Relaxed structures: ZnP2

In ZnP2, every Zn atom was replaced by Cd or Hg. Each began in the structure of ZnP2, and the atoms and the lattice relaxed within its symmetry.

CdP2 (P21/c), relaxed in r2SCAN (VASP):
{"group": "P2_1/c", "cell": {"a": 9.496, "b": 7.628, "c": 7.953, "beta": 102.13}, "sites": [["Cd", "4e", 0.0749, 0.744, 0.392], ["Cd", "4e", 0.3974, 0.0942, 0.2268], ["P", "4e", 0.096, 0.2426, 0.9002], ["P", "4e", 0.2341, 0.025, 0.4501], ["P", "4e", 0.2439, 0.0217, 0.9177], ["P", "4e", 0.3629, 0.0675, 0.7119]]}

CdP2 (P21/c), relaxed in PBE (VASP):
{"group": "P2_1/c", "cell": {"a": 9.555, "b": 7.697, "c": 8.037, "beta": 102.19}, "sites": [["Cd", "4e", 0.0743, 0.7432, 0.3922], ["Cd", "4e", 0.3975, 0.0938, 0.2266], ["P", "4e", 0.0957, 0.244, 0.8999], ["P", "4e", 0.2348, 0.0244, 0.4504], ["P", "4e", 0.2436, 0.0228, 0.9176], ["P", "4e", 0.3628, 0.069, 0.7123]]}

HgP2 (P21/c), relaxed in PBE (VASP):
{"group": "P2_1/c", "cell": {"a": 9.543, "b": 7.667, "c": 8.054, "beta": 102.19}, "sites": [["Hg", "4e", 0.0743, 0.7412, 0.3896], ["Hg", "4e", 0.4046, 0.094, 0.2302], ["P", "4e", 0.0952, 0.2448, 0.9013], ["P", "4e", 0.2354, 0.0232, 0.4493], ["P", "4e", 0.2443, 0.0228, 0.9203], ["P", "4e", 0.3607, 0.0711, 0.7123]]}

HgP2 (P21/c), held on the lattice of ZnP2, relaxed in r2SCAN (VASP):
{"group": "P2_1/c", "cell": {"a": 8.798, "b": 7.258, "c": 7.531, "beta": 102.4}, "sites": [["Hg", "4e", 0.0936, 0.7207, 0.8082], ["Hg", "4e", 0.4086, 0.1013, 0.2934], ["P", "4e", 0.0941, 0.1682, 0.9689], ["P", "4e", 0.2051, 0.0679, 0.4741], ["P", "4e", 0.2728, 0.5349, 0.4504], ["P", "4e", 0.3648, 0.0674, 0.7294]]}

HgP2 (P21/c), held on the lattice of ZnP2, relaxed in PBE (VASP):
{"group": "P2_1/c", "cell": {"a": 8.878, "b": 7.329, "c": 7.612, "beta": 102.41}, "sites": [["Hg", "4e", 0.0926, 0.7243, 0.8044], ["Hg", "4e", 0.4059, 0.0975, 0.2947], ["P", "4e", 0.0952, 0.1655, 0.9717], ["P", "4e", 0.2027, 0.0674, 0.476], ["P", "4e", 0.2746, 0.5357, 0.4501], ["P", "4e", 0.3658, 0.0698, 0.7295]]}
